Relaxed structures: SnGeSSe

One point defect at a time was put into SnGeSSe: S vacancy; Ge vacancy; Se-on-Sn antisite. The perfect cell has 28 atoms. Its lattice was held, and the atoms relaxed.

A neutral S vacancy in SnGeSSe (R3m), 28-atom cell, relaxed in PBEsol (VASP):
{"group": "R3", "cell": {"a": 10.535, "c": 19.931}, "sites": [["Ge", "3a", 0, 0, 0.9982], ["Ge", "9b", 0.0484, 0.2392, 0.6672], ["Ge", "9b", 0.1447, 0.7088, 0.0001], ["S", "9b", 0.0461, 0.2388, 0.917], ["S", "9b", 0.1467, 0.7217, 0.2501], ["Se", "3a", 0, 0, 0.7401], ["Se", "9b", 0.0387, 0.2414, 0.4101], ["Se", "9b", 0.1327, 0.7037, 0.7362], ["Sn", "3a", 0, 0, 0.5079], ["Sn", "9b", 0.0409, 0.2192, 0.1797], ["Sn", "9b", 0.1423, 0.7152, 0.5073]]}

A neutral Ge vacancy in SnGeSSe (R3m), 28-atom cell, relaxed in PBEsol (VASP):
{"group": "R3", "cell": {"a": 10.535, "c": 19.931}, "sites": [["Ge", "9b", 0.0512, 0.2439, 0.6696], ["Ge", "9b", 0.145, 0.7247, 0.9992], ["S", "3a", 0, 0, 0.2535], ["S", "9b", 0.0632, 0.2589, 0.919], ["S", "9b", 0.1415, 0.7163, 0.2481], ["Se", "3a", 0, 0, 0.7366], ["Se", "9b", 0.0421, 0.2413, 0.4092], ["Se", "9b", 0.1356, 0.7169, 0.7437], ["Sn", "3a", 0, 0, 0.5078], ["Sn", "9b", 0.0453, 0.234, 0.1728], ["Sn", "9b", 0.138, 0.7084, 0.5052]]}

A neutral Se-on-Sn antisite in SnGeSSe (R3m), 28-atom cell, relaxed in PBEsol (VASP):
28
Lattice="5.9728 1.1495 6.6437 3.9818 -4.5978 -6.6437 1.9909 5.7473 -6.6437" pbc="T T T"
Se 5.013 2.564 -10.312
S 6.024 0.93 -8.061
Ge 7.711 2.145 -6.671
Ge 5.939 -1.113 -6.557
Ge 3.993 2.225 -6.535
Se 6.092 -3.448 -5.062
Se 4.052 0.002 -5.089
Se 8.016 0.06 -5.132
Se 2.033 3.46 -5.138
Se 5.982 3.459 -5.135
Sn 5.937 1.156 -3.19
Sn 4.016 4.627 -3.151
Sn 8.166 4.638 -3.154
Sn 7.977 -2.281 -3.062
Sn 2.05 1.161 -3.136
Sn 9.997 1.174 -3.124
S 6.054 5.741 -1.666
S 6.145 -0.959 -1.6
S 4.054 2.306 -1.605
S 7.972 2.384 -1.646
S 10.111 -1.171 -1.548
S 1.953 -0.943 -1.426
Ge 7.83 0.184 -0.109
Ge 0.242 0.034 -0.01
Ge 6.003 3.518 0.007
Ge 3.94 0.054 0.086
Se 7.768 -2.156 0.937
Se 6.022 1.252 1.471
